Computed properties of HfSnS4 (Pnc2)

This crystal was derived from SnO2 (Pbcn) by replacing O by S, then replacing 50% of the Sn by Hf in an ordered pattern.

Our DFT code relaxed the cell in r2SCAN, with our DFT code's soft PAW datasets, plane waves to 500 eV, Gaussian smearing of 0.02 eV. A copy was also relaxed with the hybrid HSE06 (VASP), PBEsol (our DFT code) and Hartree-Fock+SOC (our DFT code).

Computing times, on virtual CPUs of a shared AMD EPYC server
Method | k-points | One run
r2SCAN (our DFT code) | 4×3×4 | 64 s on 1 CPU
r2SCAN (VASP) | 4×3×4 | not given
PBEsol (our DFT code) | 4×3×4 | 50 s on 1 CPU
rSCAN (VASP) | 4×3×4 | not given
MS-B86bl (VASP) | 4×3×4 | not given
HSE06 (VASP) | 3×2×3 | not given
Hartree-Fock+SOC (our DFT code) | 3×2×3 | 7.1 min on 8 CPUs
One run is the wall time to compute the 12-atom cell from scratch, at fixed geometry with those k-points, plus any analysis of its bands, orbitals and charges, which differs between methods. Semilocal runs correct the energies, forces and stresses of HSE06 (VASP) and Hartree-Fock+SOC (our DFT code) for a coarse k-mesh, and a single run's time leaves them out.

The formation energy's elemental references include the S8 molecule. Hartree-Fock is exact exchange with no correlation, and so no screening. Hartree-Fock typically makes a semiconductor's gap 5.9 eV too wide. The HSE06 k-mesh is coarse, which can put its gap about 0.1 eV off.

The crystal is orthorhombic, Pnc2 (No. 30), with a = 6.359 Å, b = 5.815 Å, c = 7.208 Å. Its sites are S 4c (0.320, 0.244, 0.104), 4c (0.169, 0.739, 0.393); Hf 2a (0, 0, 0.156); Sn 2b (1/2, 0, 0.850). Hf has 6 S at 2.51 to 2.58 Å; Sn has 6 S at 2.54 to 2.59 Å.

Band gap (eV): r2SCAN gives 0.32, HSE06 gives 0.83, PBEsol gives 0.04, Hartree-Fock+SOC gives 6.70
Formation energy (eV/atom): r2SCAN gives −1.023, HSE06 gives −0.903, PBEsol gives −0.879
Volume per atom (Å³): r2SCAN gives 22.21, HSE06 gives 21.93, PBEsol gives 21.79, Hartree-Fock+SOC gives 23.11
Bulk modulus (GPa): PBEsol gives 81
Harmonic-mean electron mass (m_e): r2SCAN gives 0.248
Harmonic-mean hole mass (m_e): r2SCAN gives 0.38
Shear modulus (GPa): PBEsol gives 28
Debye temperature from elasticity (K): PBEsol gives 273

In r2SCAN the gap is direct; the valence edge is mainly S p; the conduction edge is mainly S p and Sn s.

At 0 K, r2SCAN finds no imaginary vibration at the zone centre. Its r2SCAN energy of mixing from SnS2 and HfS2 in the Pbcn structure is +11 meV/atom.